Relaxed structures: InSb

In InSb, one In atom in 16 was replaced by Ga or Sn. All runs used one cell of 32 atoms, in which the atoms and the lattice relaxed.

Ga substituting for In in InSb (F-43m), 1 in 16, relaxed in PBE (VASP):
{"group": "I-43m", "cell": {"a": 13.225}, "sites": [["Ga", "2a", 0, 0, 0], ["In", "6b", 0, 0, 0.5], ["In", "24g", 0.0003, 0.248, 0.248], ["Sb", "8c", 0.1191, 0.1191, 0.8809], ["Sb", "24g", 0.1245, 0.374, 0.626]]}
